Relaxed structures: CH4N2S

Hydrostatic pressure was applied to CH4N2S. The atoms and the lattice relaxed at each pressure.

CH4N2S (Pmc21), relaxed in HSE06+D3 (VASP):
{"group": "Pmc2_1", "cell": {"a": 8.454, "b": 5.492, "c": 7.511}, "sites": [["C", "2a", 0, 0.0413, 0.0742], ["C", "2b", 0.5, 0.381, 0.9065], ["H", "4c", 0.1329, 0.2572, 0.6306], ["H", "4c", 0.2405, 0.0027, 0.076], ["H", "4c", 0.26, 0.4188, 0.9002], ["H", "4c", 0.3674, 0.3666, 0.2763], ["N", "4c", 0.1345, 0.0791, 0.5972], ["N", "4c", 0.3651, 0.4817, 0.8534], ["S", "2a", 0, 0.3408, 0.015], ["S", "2b", 0.5, 0.1288, 0.0387]]}

CH4N2S (Pmc21), relaxed in rVV10 (our DFT code):
{"group": "Pmc2_1", "cell": {"a": 8.501, "b": 5.45, "c": 7.375}, "sites": [["C", "2a", 0, 0.0411, 0.0782], ["C", "2b", 0.5, 0.3815, 0.9006], ["H", "4c", 0.1333, 0.2631, 0.6353], ["H", "4c", 0.2417, 0.0009, 0.0773], ["H", "4c", 0.2588, 0.4235, 0.8981], ["H", "4c", 0.3671, 0.3523, 0.2767], ["N", "4c", 0.1352, 0.0809, 0.6028], ["N", "4c", 0.3643, 0.4868, 0.8488], ["S", "2a", 0, 0.347, 0.0158], ["S", "2b", 0.5, 0.1164, 0.0293]]}

CH4N2S (Pmc21), relaxed in r2SCAN+D3(BJ) (our DFT code):
{"group": "Pmc2_1", "cell": {"a": 8.454, "b": 5.466, "c": 7.317}, "sites": [["C", "2a", 0, 0.0367, 0.0777], ["C", "2b", 0.5, 0.3808, 0.9017], ["H", "4c", 0.1328, 0.2647, 0.6324], ["H", "4c", 0.2408, 0.002, 0.5776], ["H", "4c", 0.2599, 0.4208, 0.8985], ["H", "4c", 0.3673, 0.3567, 0.2773], ["N", "4c", 0.1348, 0.0847, 0.6002], ["N", "4c", 0.3647, 0.4848, 0.8499], ["S", "2a", 0, 0.3405, 0.02], ["S", "2b", 0.5, 0.1193, 0.0305]]}

CH4N2S (Pmc21), relaxed in r2SCAN+D3(BJ)-ATM (our DFT code):
{"group": "Pmc2_1", "cell": {"a": 8.473, "b": 5.485, "c": 7.357}, "sites": [["C", "2a", 0, 0.034, 0.0758], ["C", "2b", 0.5, 0.3772, 0.9043], ["H", "4c", 0.1326, 0.2665, 0.6299], ["H", "4c", 0.2403, 0.0042, 0.5773], ["H", "4c", 0.2604, 0.4164, 0.8999], ["H", "4c", 0.3676, 0.3641, 0.2771], ["N", "4c", 0.1345, 0.0874, 0.5974], ["N", "4c", 0.365, 0.4795, 0.8511], ["S", "2a", 0, 0.337, 0.0198], ["S", "2b", 0.5, 0.1205, 0.0366]]}

CH4N2S (Pmc21), at 1 GPa, relaxed in HSE06+D3 (VASP):
{"group": "Pmc2_1", "cell": {"a": 8.336, "b": 5.418, "c": 7.144}, "sites": [["C", "2a", 0, 0.0401, 0.0803], ["C", "2b", 0.5, 0.386, 0.8985], ["H", "4c", 0.1346, 0.2639, 0.6335], ["H", "4c", 0.2436, 0.0001, 0.0769], ["H", "4c", 0.2569, 0.4267, 0.8973], ["H", "4c", 0.3654, 0.3439, 0.2793], ["N", "4c", 0.1363, 0.0821, 0.6026], ["N", "4c", 0.3632, 0.4938, 0.8498], ["S", "2a", 0, 0.345, 0.0237], ["S", "2b", 0.5, 0.1163, 0.0206]]}

CH4N2S (Pmc21), at 1 GPa, relaxed in rVV10 (our DFT code):
{"group": "Pmc2_1", "cell": {"a": 8.372, "b": 5.394, "c": 7.072}, "sites": [["C", "2a", 0, 0.0376, 0.0842], ["C", "2b", 0.5, 0.3866, 0.8933], ["H", "4c", 0.1356, 0.2715, 0.636], ["H", "4c", 0.245, 0.003, 0.5779], ["H", "4c", 0.2555, 0.4306, 0.8962], ["H", "4c", 0.3648, 0.3331, 0.28], ["N", "4c", 0.1374, 0.0858, 0.6075], ["N", "4c", 0.3622, 0.4974, 0.8452], ["S", "2a", 0, 0.3483, 0.0256], ["S", "2b", 0.5, 0.1077, 0.0128]]}

CH4N2S (Pmc21), at 1 GPa, relaxed in r2SCAN+D3(BJ) (our DFT code):
{"group": "Pmc2_1", "cell": {"a": 8.303, "b": 5.408, "c": 6.997}, "sites": [["C", "2a", 0, 0.0317, 0.0842], ["C", "2b", 0.5, 0.3882, 0.8938], ["H", "4c", 0.1357, 0.2747, 0.6326], ["H", "4c", 0.2447, 0.0071, 0.5781], ["H", "4c", 0.2559, 0.4296, 0.8962], ["H", "4c", 0.3644, 0.334, 0.2817], ["N", "4c", 0.1373, 0.0911, 0.6051], ["N", "4c", 0.3622, 0.4984, 0.8468], ["S", "2a", 0, 0.3405, 0.0318], ["S", "2b", 0.5, 0.1109, 0.0108]]}

CH4N2S (Pmc21), at 1 GPa, relaxed in r2SCAN+D3(BJ)-ATM (our DFT code):
{"group": "Pmc2_1", "cell": {"a": 8.325, "b": 5.417, "c": 7.028}, "sites": [["C", "2a", 0, 0.0314, 0.0834], ["C", "2b", 0.5, 0.3861, 0.8952], ["H", "4c", 0.1353, 0.2745, 0.6318], ["H", "4c", 0.2441, 0.0073, 0.5781], ["H", "4c", 0.2565, 0.4273, 0.8966], ["H", "4c", 0.3648, 0.3384, 0.2807], ["N", "4c", 0.137, 0.0913, 0.6041], ["N", "4c", 0.3626, 0.4954, 0.8473], ["S", "2a", 0, 0.3396, 0.0311], ["S", "2b", 0.5, 0.1114, 0.0146]]}

CH4N2S (started in Pmc21), at 2 GPa, relaxed in HSE06+D3 (VASP):
{"group": "Pnma", "cell": {"a": 6.989, "b": 8.195, "c": 5.294}, "sites": [["C", "4c", 0.1044, 0.75, 0.6716], ["H", "8d", 0.0926, 0.5034, 0.7181], ["H", "8d", 0.1801, 0.6138, 0.9746], ["N", "8d", 0.1387, 0.611, 0.7917], ["S", "4c", 0.021, 0.75, 0.3706]]}

CH4N2S (started in Pmc21), at 2 GPa, relaxed in r2SCAN+D3(BJ) (our DFT code):
{"group": "Pnma", "cell": {"a": 6.933, "b": 8.131, "c": 5.284}, "sites": [["C", "4c", 0.1089, 0.75, 0.6773], ["H", "8d", 0.0937, 0.5017, 0.7226], ["H", "8d", 0.1792, 0.612, 0.9833], ["N", "8d", 0.1428, 0.6093, 0.7978], ["S", "4c", 0.0283, 0.75, 0.3723]]}

CH4N2S (started in Pmc21), at 2 GPa, relaxed in r2SCAN+D3(BJ)-ATM (our DFT code):
{"group": "Pnma", "cell": {"a": 6.953, "b": 8.15, "c": 5.291}, "sites": [["C", "4c", 0.1082, 0.75, 0.6769], ["H", "8d", 0.0935, 0.5021, 0.7222], ["H", "8d", 0.1789, 0.6123, 0.9823], ["N", "8d", 0.1421, 0.6096, 0.7972], ["S", "4c", 0.0273, 0.75, 0.3726]]}

CH4N2S (Pmc21), at 4 GPa, relaxed in HSE06+D3 (VASP):
{"group": "Pmc2_1", "cell": {"a": 8.056, "b": 5.297, "c": 6.635}, "sites": [["C", "2a", 0, 0.0363, 0.0919], ["C", "2b", 0.5, 0.4022, 0.8828], ["H", "4c", 0.1399, 0.2762, 0.6369], ["H", "4c", 0.2494, 0.4457, 0.8933], ["H", "4c", 0.2509, 0.0031, 0.5787], ["H", "4c", 0.3604, 0.3031, 0.2875], ["N", "4c", 0.1413, 0.088, 0.6129], ["N", "4c", 0.3584, 0.4805, 0.3432], ["S", "2a", 0, 0.3497, 0.0399], ["S", "2b", 0.5, 0.1079, 0.9822]]}

CH4N2S (Pmc21), at 4 GPa, relaxed in rVV10 (our DFT code):
{"group": "Pmc2_1", "cell": {"a": 8.085, "b": 5.341, "c": 6.58}, "sites": [["C", "2a", 0, 0.0277, 0.0934], ["C", "2b", 0.5, 0.4028, 0.8821], ["H", "4c", 0.1418, 0.2862, 0.632], ["H", "4c", 0.2479, 0.4449, 0.8937], ["H", "4c", 0.2525, 0.0094, 0.579], ["H", "4c", 0.3588, 0.3002, 0.2888], ["N", "4c", 0.1424, 0.0967, 0.612], ["N", "4c", 0.3572, 0.4796, 0.3428], ["S", "2a", 0, 0.3449, 0.0485], ["S", "2b", 0.5, 0.1055, 0.9811]]}

CH4N2S (Pmc21), at 4 GPa, relaxed in r2SCAN+D3(BJ) (our DFT code):
{"group": "Pmc2_1", "cell": {"a": 7.997, "b": 5.316, "c": 6.545}, "sites": [["C", "2a", 0, 0.0285, 0.095], ["C", "2b", 0.5, 0.4077, 0.8797], ["H", "4c", 0.1416, 0.2841, 0.6339], ["H", "4c", 0.2477, 0.4495, 0.893], ["H", "4c", 0.2527, 0.0092, 0.5786], ["H", "4c", 0.3584, 0.2951, 0.2901], ["N", "4c", 0.1427, 0.0956, 0.6141], ["N", "4c", 0.3569, 0.4744, 0.342], ["S", "2a", 0, 0.344, 0.0496], ["S", "2b", 0.5, 0.1094, 0.974]]}

CH4N2S (Pmc21), at 4 GPa, relaxed in r2SCAN+D3(BJ)-ATM (our DFT code):
{"group": "Pmc2_1", "cell": {"a": 8.001, "b": 5.315, "c": 6.581}, "sites": [["C", "2a", 0, 0.0316, 0.095], ["C", "2b", 0.5, 0.4101, 0.879], ["H", "4c", 0.1415, 0.2807, 0.6367], ["H", "4c", 0.2477, 0.4521, 0.8922], ["H", "4c", 0.2525, 0.0067, 0.5781], ["H", "4c", 0.3585, 0.292, 0.2908], ["N", "4c", 0.1427, 0.0923, 0.6155], ["N", "4c", 0.3569, 0.4717, 0.3418], ["S", "2a", 0, 0.3463, 0.0462], ["S", "2b", 0.5, 0.1111, 0.9712]]}
